Relaxed structures: InGa6P4Sb3

In InGa6P4Sb3, a fraction x of the Ga atoms was replaced by Al. Every composition used one cell of 14 atoms with 6 of these sites, and the atoms and the lattice relaxed.

InGa6P4Sb3 (Cm), relaxed in HSE06:
{"group": "Cm", "cell": {"a": 13.675, "b": 4.095, "c": 12.273, "beta": 95.54}, "sites": [["Ga", "2a", 0.0145, 0, 0.0174], ["Ga", "2a", 0.0628, 0.5, 0.295], ["Ga", "2a", 0.1299, 0, 0.5716], ["Ga", "2a", 0.1986, 0.5, 0.8463], ["Ga", "2a", 0.3668, 0.5, 0.4279], ["Ga", "2a", 0.4381, 0, 0.7208], ["In", "2a", 0.2932, 0, 0.1161], ["P", "2a", 0.0341, 0, 0.3958], ["P", "2a", 0.1018, 0.5, 0.6726], ["P", "2a", 0.1706, 0, 0.9454], ["P", "2a", 0.4803, 0, 0.1137], ["Sb", "2a", 0.2471, 0.5, 0.2501], ["Sb", "2a", 0.3195, 0, 0.5412], ["Sb", "2a", 0.3927, 0.5, 0.8361]]}

InGa6P4Sb3 (Cm), relaxed in r2SCAN+rVV10:
{"group": "Cm", "cell": {"a": 13.609, "b": 4.078, "c": 12.197, "beta": 95.45}, "sites": [["Ga", "2a", 0.0149, 0, 0.018], ["Ga", "2a", 0.0628, 0.5, 0.2957], ["Ga", "2a", 0.1296, 0, 0.5714], ["Ga", "2a", 0.1983, 0.5, 0.8453], ["Ga", "2a", 0.3669, 0.5, 0.4282], ["Ga", "2a", 0.4383, 0, 0.7214], ["In", "2a", 0.2934, 0, 0.1151], ["P", "2a", 0.034, 0, 0.3959], ["P", "2a", 0.1015, 0.5, 0.6719], ["P", "2a", 0.1702, 0, 0.9441], ["P", "2a", 0.4811, 0, 0.1142], ["Sb", "2a", 0.2471, 0.5, 0.2503], ["Sb", "2a", 0.3194, 0, 0.5417], ["Sb", "2a", 0.3927, 0.5, 0.8368]]}

InAl2Ga4P4Sb3 (Cm), relaxed in PBEsol:
{"group": "Cm", "cell": {"a": 13.613, "b": 4.087, "c": 12.213, "beta": 95.42}, "sites": [["Al", "2a", 0.0154, 0, 0.0194], ["Al", "2a", 0.1282, 0, 0.5723], ["Ga", "2a", 0.063, 0.5, 0.2959], ["Ga", "2a", 0.1988, 0.5, 0.8453], ["Ga", "2a", 0.367, 0.5, 0.4278], ["Ga", "2a", 0.4376, 0, 0.7211], ["In", "2a", 0.2933, 0, 0.1144], ["P", "2a", 0.0344, 0, 0.3957], ["P", "2a", 0.1015, 0.5, 0.6721], ["P", "2a", 0.1703, 0, 0.9437], ["P", "2a", 0.4816, 0, 0.1144], ["Sb", "2a", 0.2473, 0.5, 0.2495], ["Sb", "2a", 0.3191, 0, 0.5411], ["Sb", "2a", 0.3927, 0.5, 0.8372]]}

InAl2Ga4P4Sb3 (Cm), relaxed in r2SCAN:
{"group": "Cm", "cell": {"a": 13.668, "b": 4.098, "c": 12.261, "beta": 95.43}, "sites": [["Al", "2a", 0.0149, 0, 0.0185], ["Al", "2a", 0.1284, 0, 0.5723], ["Ga", "2a", 0.0631, 0.5, 0.2954], ["Ga", "2a", 0.1989, 0.5, 0.8456], ["Ga", "2a", 0.3672, 0.5, 0.4282], ["Ga", "2a", 0.4376, 0, 0.7205], ["In", "2a", 0.2932, 0, 0.1155], ["P", "2a", 0.0342, 0, 0.3959], ["P", "2a", 0.1015, 0.5, 0.6723], ["P", "2a", 0.1701, 0, 0.9445], ["P", "2a", 0.4816, 0, 0.1138], ["Sb", "2a", 0.2475, 0.5, 0.2504], ["Sb", "2a", 0.3192, 0, 0.541], ["Sb", "2a", 0.3926, 0.5, 0.8362]]}

InAl3Ga3P4Sb3 (Cm), relaxed in PBEsol:
{"group": "Cm", "cell": {"a": 13.637, "b": 4.091, "c": 12.214, "beta": 95.41}, "sites": [["Al", "2a", 0.0151, 0, 0.0194], ["Al", "2a", 0.1973, 0.5, 0.8456], ["Al", "2a", 0.3679, 0.5, 0.4278], ["Ga", "2a", 0.0635, 0.5, 0.2955], ["Ga", "2a", 0.1294, 0, 0.5721], ["Ga", "2a", 0.4379, 0, 0.7221], ["In", "2a", 0.2931, 0, 0.1136], ["P", "2a", 0.0357, 0, 0.3958], ["P", "2a", 0.1009, 0.5, 0.6717], ["P", "2a", 0.1695, 0, 0.943], ["P", "2a", 0.4812, 0, 0.1144], ["Sb", "2a", 0.2473, 0.5, 0.2486], ["Sb", "2a", 0.3189, 0, 0.5424], ["Sb", "2a", 0.3924, 0.5, 0.8379]]}

InAl3Ga3P4Sb3 (Cm), relaxed in r2SCAN:
{"group": "Cm", "cell": {"a": 13.69, "b": 4.103, "c": 12.263, "beta": 95.42}, "sites": [["Al", "2a", 0.0146, 0, 0.0183], ["Al", "2a", 0.1974, 0.5, 0.8462], ["Al", "2a", 0.368, 0.5, 0.4282], ["Ga", "2a", 0.0636, 0.5, 0.2949], ["Ga", "2a", 0.1298, 0, 0.5721], ["Ga", "2a", 0.4377, 0, 0.7215], ["In", "2a", 0.293, 0, 0.1147], ["P", "2a", 0.0353, 0, 0.3959], ["P", "2a", 0.1011, 0.5, 0.6724], ["P", "2a", 0.1695, 0, 0.9437], ["P", "2a", 0.4812, 0, 0.1137], ["Sb", "2a", 0.2475, 0.5, 0.2496], ["Sb", "2a", 0.3191, 0, 0.542], ["Sb", "2a", 0.3922, 0.5, 0.8368]]}

InAl3Ga3P4Sb3 (Cm), relaxed in r2SCAN+rVV10:
{"group": "Cm", "cell": {"a": 13.646, "b": 4.09, "c": 12.22, "beta": 95.4}, "sites": [["Al", "2a", 0.0148, 0, 0.0188], ["Al", "2a", 0.1973, 0.5, 0.8458], ["Al", "2a", 0.368, 0.5, 0.4281], ["Ga", "2a", 0.0637, 0.5, 0.2953], ["Ga", "2a", 0.1296, 0, 0.572], ["Ga", "2a", 0.4377, 0, 0.7217], ["In", "2a", 0.293, 0, 0.1142], ["P", "2a", 0.0355, 0, 0.3959], ["P", "2a", 0.101, 0.5, 0.672], ["P", "2a", 0.1694, 0, 0.9433], ["P", "2a", 0.4813, 0, 0.1141], ["Sb", "2a", 0.2475, 0.5, 0.2493], ["Sb", "2a", 0.3189, 0, 0.5423], ["Sb", "2a", 0.3922, 0.5, 0.8373]]}

InAl5GaP4Sb3 (Cm), relaxed in PBEsol:
{"group": "Cm", "cell": {"a": 13.657, "b": 4.096, "c": 12.24, "beta": 95.44}, "sites": [["Al", "2a", 0.0147, 0, 0.0196], ["Al", "2a", 0.0623, 0.5, 0.2958], ["Al", "2a", 0.1974, 0.5, 0.8465], ["Al", "2a", 0.3675, 0.5, 0.4267], ["Al", "2a", 0.4388, 0, 0.7218], ["Ga", "2a", 0.1303, 0, 0.572], ["In", "2a", 0.2931, 0, 0.1135], ["P", "2a", 0.0358, 0, 0.3961], ["P", "2a", 0.1023, 0.5, 0.6718], ["P", "2a", 0.1691, 0, 0.9436], ["P", "2a", 0.4809, 0, 0.1145], ["Sb", "2a", 0.2468, 0.5, 0.2479], ["Sb", "2a", 0.3189, 0, 0.5414], ["Sb", "2a", 0.392, 0.5, 0.8388]]}

InAl5GaP4Sb3 (Cm), relaxed in r2SCAN:
{"group": "Cm", "cell": {"a": 13.71, "b": 4.106, "c": 12.286, "beta": 95.43}, "sites": [["Al", "2a", 0.0142, 0, 0.0184], ["Al", "2a", 0.0625, 0.5, 0.2952], ["Al", "2a", 0.1977, 0.5, 0.847], ["Al", "2a", 0.3677, 0.5, 0.4271], ["Al", "2a", 0.4386, 0, 0.7211], ["Ga", "2a", 0.1305, 0, 0.5719], ["In", "2a", 0.2931, 0, 0.1148], ["P", "2a", 0.0353, 0, 0.3958], ["P", "2a", 0.1022, 0.5, 0.6726], ["P", "2a", 0.1692, 0, 0.9442], ["P", "2a", 0.4811, 0, 0.114], ["Sb", "2a", 0.247, 0.5, 0.2491], ["Sb", "2a", 0.3191, 0, 0.5412], ["Sb", "2a", 0.3919, 0.5, 0.8376]]}

InAl6P4Sb3 (Cm), relaxed in PBEsol:
{"group": "Cm", "cell": {"a": 13.668, "b": 4.098, "c": 12.246, "beta": 95.45}, "sites": [["Al", "2a", 0.0147, 0, 0.0193], ["Al", "2a", 0.0623, 0.5, 0.2951], ["Al", "2a", 0.129, 0, 0.5723], ["Al", "2a", 0.1976, 0.5, 0.847], ["Al", "2a", 0.3679, 0.5, 0.4269], ["Al", "2a", 0.4388, 0, 0.7216], ["In", "2a", 0.2933, 0, 0.1138], ["P", "2a", 0.0359, 0, 0.3955], ["P", "2a", 0.1026, 0.5, 0.672], ["P", "2a", 0.1693, 0, 0.944], ["P", "2a", 0.4809, 0, 0.1141], ["Sb", "2a", 0.247, 0.5, 0.2483], ["Sb", "2a", 0.3187, 0, 0.5414], ["Sb", "2a", 0.392, 0.5, 0.8386]]}

InAl6P4Sb3 (Cm), relaxed in r2SCAN:
{"group": "Cm", "cell": {"a": 13.72, "b": 4.107, "c": 12.29, "beta": 95.44}, "sites": [["Al", "2a", 0.0142, 0, 0.0182], ["Al", "2a", 0.0625, 0.5, 0.2946], ["Al", "2a", 0.1293, 0, 0.5722], ["Al", "2a", 0.1978, 0.5, 0.8474], ["Al", "2a", 0.368, 0.5, 0.4273], ["Al", "2a", 0.4386, 0, 0.7209], ["In", "2a", 0.2932, 0, 0.115], ["P", "2a", 0.0356, 0, 0.3955], ["P", "2a", 0.1025, 0.5, 0.6726], ["P", "2a", 0.1693, 0, 0.9445], ["P", "2a", 0.4811, 0, 0.1137], ["Sb", "2a", 0.2472, 0.5, 0.2494], ["Sb", "2a", 0.3189, 0, 0.5412], ["Sb", "2a", 0.3919, 0.5, 0.8375]]}

InAl6P4Sb3 (Cm), relaxed in r2SCAN+rVV10:
{"group": "Cm", "cell": {"a": 13.683, "b": 4.097, "c": 12.253, "beta": 95.42}, "sites": [["Al", "2a", 0.0143, 0, 0.0186], ["Al", "2a", 0.0626, 0.5, 0.2949], ["Al", "2a", 0.1292, 0, 0.5722], ["Al", "2a", 0.1977, 0.5, 0.8472], ["Al", "2a", 0.368, 0.5, 0.4271], ["Al", "2a", 0.4386, 0, 0.7211], ["In", "2a", 0.2932, 0, 0.1145], ["P", "2a", 0.0357, 0, 0.3955], ["P", "2a", 0.1025, 0.5, 0.6723], ["P", "2a", 0.1692, 0, 0.9443], ["P", "2a", 0.4811, 0, 0.114], ["Sb", "2a", 0.2472, 0.5, 0.249], ["Sb", "2a", 0.3188, 0, 0.5413], ["Sb", "2a", 0.3918, 0.5, 0.838]]}
